Relaxed structures: Sr3HfTi2O9

Biaxial strain was applied to Sr3HfTi2O9 in the (100) plane. Positive strain is tensile. The atoms and the rest of the lattice relaxed, so that the only stress is the imposed one.

Sr3HfTi2O9 (P4/mmm), -1% biaxial strain in the (100) plane, relaxed in r2SCAN (VASP):
{"group": "Pmmm", "cell": {"a": 3.954, "b": 4.016, "c": 11.773}, "sites": [["Hf", "1f", 0.5, 0.5, 0], ["O", "1b", 0.5, 0, 0], ["O", "1e", 0, 0.5, 0], ["O", "1h", 0.5, 0.5, 0.5], ["O", "2r", 0, 0.5, 0.337], ["O", "2s", 0.5, 0, 0.3369], ["O", "2t", 0.5, 0.5, 0.1749], ["Sr", "1c", 0, 0, 0.5], ["Sr", "2q", 0, 0, 0.1764], ["Ti", "2t", 0.5, 0.5, 0.3368]]}

Sr3HfTi2O9 (P4/mmm), -1% biaxial strain in the (100) plane, relaxed in PBEsol (VASP):
{"group": "Pmmm", "cell": {"a": 3.941, "b": 4.002, "c": 11.726}, "sites": [["Hf", "1f", 0.5, 0.5, 0], ["O", "1b", 0.5, 0, 0], ["O", "1e", 0, 0.5, 0], ["O", "1h", 0.5, 0.5, 0.5], ["O", "2r", 0, 0.5, 0.3373], ["O", "2s", 0.5, 0, 0.3372], ["O", "2t", 0.5, 0.5, 0.1752], ["Sr", "1c", 0, 0, 0.5], ["Sr", "2q", 0, 0, 0.1769], ["Ti", "2t", 0.5, 0.5, 0.337]]}

Sr3HfTi2O9 (P4/mmm), -0.5% biaxial strain in the (100) plane, relaxed in r2SCAN (VASP):
{"group": "Pmmm", "cell": {"a": 3.974, "b": 4.005, "c": 11.832}, "sites": [["Hf", "1f", 0.5, 0.5, 0], ["O", "1b", 0.5, 0, 0], ["O", "1e", 0, 0.5, 0], ["O", "1h", 0.5, 0.5, 0.5], ["O", "2r", 0, 0.5, 0.337], ["O", "2s", 0.5, 0, 0.337], ["O", "2t", 0.5, 0.5, 0.175], ["Sr", "1c", 0, 0, 0.5], ["Sr", "2q", 0, 0, 0.1765], ["Ti", "2t", 0.5, 0.5, 0.3368]]}

Sr3HfTi2O9 (P4/mmm), -0.5% biaxial strain in the (100) plane, relaxed in PBEsol (VASP):
{"group": "Pmmm", "cell": {"a": 3.961, "b": 3.991, "c": 11.785}, "sites": [["Hf", "1f", 0.5, 0.5, 0], ["O", "1b", 0.5, 0, 0], ["O", "1e", 0, 0.5, 0], ["O", "1h", 0.5, 0.5, 0.5], ["O", "2r", 0, 0.5, 0.3372], ["O", "2s", 0.5, 0, 0.3372], ["O", "2t", 0.5, 0.5, 0.1752], ["Sr", "1c", 0, 0, 0.5], ["Sr", "2q", 0, 0, 0.177], ["Ti", "2t", 0.5, 0.5, 0.337]]}

Sr3HfTi2O9 (P4/mmm), +0.5% biaxial strain in the (100) plane, relaxed in r2SCAN (VASP):
{"group": "Pmmm", "cell": {"a": 3.984, "b": 4.014, "c": 11.951}, "sites": [["Hf", "1f", 0.5, 0.5, 0], ["O", "1b", 0.5, 0, 0], ["O", "1e", 0, 0.5, 0], ["O", "1h", 0.5, 0.5, 0.5], ["O", "2r", 0, 0.5, 0.337], ["O", "2s", 0.5, 0, 0.337], ["O", "2t", 0.5, 0.5, 0.175], ["Sr", "1c", 0, 0, 0.5], ["Sr", "2q", 0, 0, 0.1768], ["Ti", "2t", 0.5, 0.5, 0.3368]]}

Sr3HfTi2O9 (P4/mmm), +0.5% biaxial strain in the (100) plane, relaxed in PBEsol (VASP):
{"group": "Pmmm", "cell": {"a": 3.971, "b": 4.001, "c": 11.904}, "sites": [["Hf", "1f", 0.5, 0.5, 0], ["O", "1b", 0.5, 0, 0], ["O", "1e", 0, 0.5, 0], ["O", "1h", 0.5, 0.5, 0.5], ["O", "2r", 0, 0.5, 0.3372], ["O", "2s", 0.5, 0, 0.3372], ["O", "2t", 0.5, 0.5, 0.1753], ["Sr", "1c", 0, 0, 0.5], ["Sr", "2q", 0, 0, 0.1773], ["Ti", "2t", 0.5, 0.5, 0.3369]]}

Sr3HfTi2O9 (P4/mmm), +1% biaxial strain in the (100) plane, relaxed in r2SCAN (VASP):
{"group": "Pmmm", "cell": {"a": 3.974, "b": 4.034, "c": 12.011}, "sites": [["Hf", "1f", 0.5, 0.5, 0], ["O", "1b", 0.5, 0, 0], ["O", "1e", 0, 0.5, 0], ["O", "1h", 0.5, 0.5, 0.5], ["O", "2r", 0, 0.5, 0.337], ["O", "2s", 0.5, 0, 0.3369], ["O", "2t", 0.5, 0.5, 0.1751], ["Sr", "1c", 0, 0, 0.5], ["Sr", "2q", 0, 0, 0.177], ["Ti", "2t", 0.5, 0.5, 0.3367]]}

Sr3HfTi2O9 (P4/mmm), +1% biaxial strain in the (100) plane, relaxed in PBEsol (VASP):
{"group": "Pmmm", "cell": {"a": 3.961, "b": 4.021, "c": 11.963}, "sites": [["Hf", "1f", 0.5, 0.5, 0], ["O", "1b", 0.5, 0, 0], ["O", "1e", 0, 0.5, 0], ["O", "1h", 0.5, 0.5, 0.5], ["O", "2r", 0, 0.5, 0.3372], ["O", "2s", 0.5, 0, 0.3371], ["O", "2t", 0.5, 0.5, 0.1753], ["Sr", "1c", 0, 0, 0.5], ["Sr", "2q", 0, 0, 0.1775], ["Ti", "2t", 0.5, 0.5, 0.3369]]}

Sr3HfTi2O9 (P4/mmm), +1% biaxial strain in the (100) plane, other dimensions held, relaxed in r2SCAN (VASP):
{"group": "Pmmm", "cell": {"a": 3.994, "b": 4.034, "c": 12.011}, "sites": [["Hf", "1f", 0.5, 0.5, 0], ["O", "1b", 0.5, 0, 0], ["O", "1e", 0, 0.5, 0], ["O", "1h", 0.5, 0.5, 0.5], ["O", "2r", 0, 0.5, 0.337], ["O", "2s", 0.5, 0, 0.3369], ["O", "2t", 0.5, 0.5, 0.1751], ["Sr", "1c", 0, 0, 0.5], ["Sr", "2q", 0, 0, 0.1771], ["Ti", "2t", 0.5, 0.5, 0.3367]]}

Sr3HfTi2O9 (P4/mmm), +1% biaxial strain in the (100) plane, other dimensions held, relaxed in PBEsol (VASP):
{"group": "Pmmm", "cell": {"a": 3.981, "b": 4.021, "c": 11.963}, "sites": [["Hf", "1f", 0.5, 0.5, 0], ["O", "1b", 0.5, 0, 0], ["O", "1e", 0, 0.5, 0], ["O", "1h", 0.5, 0.5, 0.5], ["O", "2r", 0, 0.5, 0.3372], ["O", "2s", 0.5, 0, 0.3372], ["O", "2t", 0.5, 0.5, 0.1753], ["Sr", "1c", 0, 0, 0.5], ["Sr", "2q", 0, 0, 0.1776], ["Ti", "2t", 0.5, 0.5, 0.3369]]}
